Relaxed structures: IrSi

In IrSi, every Si atom was replaced by C or Al. Each began in the structure of IrSi, and the atoms and the lattice relaxed within its symmetry.

IrC (Pnma), unstable to distortion according to a learned potential, relaxed in r2SCAN (VASP):
{"group": "Pnma", "cell": {"a": 5.517, "b": 3.156, "c": 5.279}, "sites": [["C", "4c", 0.1849, 0.25, 0.4236], ["Ir", "4c", 0.0921, 0.75, 0.2161]]}

IrAl (Pnma), relaxed in r2SCAN (VASP):
{"group": "Pnma", "cell": {"a": 6.148, "b": 2.916, "c": 6.49}, "sites": [["Al", "4c", 0.1834, 0.25, 0.4502], ["Ir", "4c", 0.0143, 0.25, 0.8093]]}

IrAl (Pnma), held on the lattice of IrSi, relaxed in r2SCAN (VASP):
{"group": "Pnma", "cell": {"a": 5.551, "b": 3.25, "c": 6.285}, "sites": [["Al", "4c", 0.1799, 0.25, 0.4359], ["Ir", "4c", 0.0142, 0.25, 0.8022]]}
